Crystal record: SrBaAl2 (Amm2)

SrBaAl2 was derived from SrCaAl2 (Amm2) by replacing Ca by Ba.

How was it computed?
The geometry is from PBEsol (our DFT code, 420 eV cutoff) under symmetry constraints. Values from the hybrid HSE06 (our DFT code) follow a separate relaxation.

Computing times, on virtual CPUs of a shared AMD EPYC server
Method | k-points | One run
PBEsol (our DFT code) | 9×10×10 | 56 s on 1 CPU
r2SCAN (VASP) | 9×10×10 | not given
mBEEF (VASP) | 9×10×10 | not given
HSE06 (our DFT code) | 7×8×8 | 63 s on 4 CPUs
One run is the wall time to compute the 4-atom cell from scratch, at fixed geometry with those k-points, plus any analysis of its bands, orbitals and charges, which differs between methods.

The cell's proportions changed by 32% as it relaxed. The plasma energy is the unscreened one, from the bands' slopes on the Fermi surface, which was sampled on a fine grid of its own, and not on the k-mesh. It is not the plasmon's energy, which is shifted by transitions between bands. Among metals that have been measured, Drude fits to optical data mostly come within 10% of such values for simple and noble metals. They are up to about 40% lower for transition metals and their compounds, and lower still for strongly correlated ones. The mean over directions is a root mean square. The product ρλ of resistivity and mean free path follows from the Fermi surface alone, which was sampled on a fine grid of its own, and not on the k-mesh. It assumes one mean free path λ for all electrons, and gives neither ρ nor λ by itself. The smaller it is, the less resistivity a thin film's or wire's surfaces add. As a guide to real films it is rough: among metals that have been measured, fits to resistivity against thickness match it for some, and are larger for most, at times tenfold. The mean over directions is a harmonic one. HSE06 tends to make a metal's bands too wide and its moments too large, so a GGA is often nearer to measurement.

What does the calculation predict?
Property | PBEsol | HSE06
Formation energy (eV/atom) | −0.133 | −0.170
Volume per atom (Å³) | 34.56 | 36.63
Drude plasma energy (mean over directions), in eV | 2.66 | n/a
Resistivity times mean free path, ρλ (mean over directions), in 10⁻¹⁶ Ω m² | 21.0 | n/a

It has no band gap in PBEsol. It has none in HSE06 either. SOGGA11 in the program VASP has no result, as it relaxes the parent to another structure. r2SCAN in our DFT code has no result, as it relaxes the parent to another structure.

What is known of its stability?
At 0 K, PBEsol finds no imaginary vibration in a supercell of 192 atoms.

Where are the atoms?
Orthorhombic, Amm2 (No. 38), with a = 4.567 Å, b = 5.045 Å, c = 11.997 Å
Al 2a (0, 0, 0.2947), 2b (1/2, 0, 0.4044)
Ba 2b (1/2, 0, 0.7027)
Sr 2a (0, 0, 0.9880)